Crystal record: Zr2FeAl (Pbcm)

The starting structure is that of LuAl (Pbcm), with the Al on one of its sites replaced by Fe, and Lu replaced by Zr.

Method
VASP relaxed the atoms and the lattice in PBE, with PBE PAW potentials (Al, Fe_pv, Zr_sv), a 520 eV cutoff, Gaussian smearing of 0.1 eV and 5×3×5 k-points along the computed cell's own vectors. The spins are collinear and spin–orbit coupling is left out, so no moment has an orbital part. An atom's moment is the part within a sphere round it, so the atoms' moments needn't add up to the cell's. In a test, such moments on V to Ni lay typically 0.2 to 0.4 μB from measured ordered moments. In a test, a search of spin orders like the one below ended with antiparallel spins for three in four known antiferromagnets, and with parallel ones for seven in eight ferromagnets.

Computing times, on virtual CPUs of a shared Intel Xeon server
Method | k-points | Work | Runs | Total CPU time
PBE (VASP) | 5×3×5 | 1 cell of 16 atoms, relaxed | 9 | 3.1 h
A total includes any relaxation, mostly from another method's geometry, and further runs for band edges, spin states, other properties or references, whose cells and meshes can differ.

The PBE formation energy is against the pure elements, each relaxed by the same method, and has no fitted corrections. In a test on known compounds, such values lay typically 0.05 eV per atom from measured enthalpies, and over 0.18 in one case of ten. It doesn't show whether the crystal is stable against other compounds.

Results
Property | Method and value
Net spin moment of the 16-atom cell | PBE gives 0.00 μB
Formation energy | PBE gives −0.271 eV/atom
Volume | PBE gives 18.08 Å³ per atom

In PBE the state given has antiparallel spins that cancel, and no gap or one of under 0.1 eV. Its spins started with sizes of 3 μB on Fe. The crystal was first relaxed from a start with parallel spins, and two other patterns of signs were then tried at that geometry. The lower lay 5 meV per atom of Fe below the first state, so it was relaxed in its turn and is the one given. The first had parallel spins, with a net moment of 2.85 μB for this cell. So small a difference leaves the true order open. The relaxation kept the symmetry of the atoms and their starting spins. Any distortions of under 0.02 Å were then averaged out.

Structure
The crystal is orthorhombic (Pbcm). Its 16-atom cell in POSCAR format:
Zr2FeAl
1.0
5.4135 0 0
0 10.3575 0
0 0 5.1582
Al Fe Zr
4 4 8
Direct
0.6686 0.1143 0.75
0.3314 0.8857 0.25
0.6686 0.3857 0.25
0.3314 0.6143 0.75
0.9568 0.25 0.5
0.0432 0.75 0
0.0432 0.75 0.5
0.9568 0.25 0
0.3526 0.3344 0.75
0.6474 0.6656 0.25
0.3526 0.1656 0.25
0.6474 0.8344 0.75
0.1595 0.0085 0.75
0.8405 0.9915 0.25
0.1595 0.4915 0.25
0.8405 0.5085 0.75

Spin moments in μB, in the same order of atoms:
PBE: −0.01 0.01 −0.01 0.01 1.44 −1.44 −1.44 1.44 −0.23 0.23 −0.23 0.23 0.05 −0.05 0.05 −0.05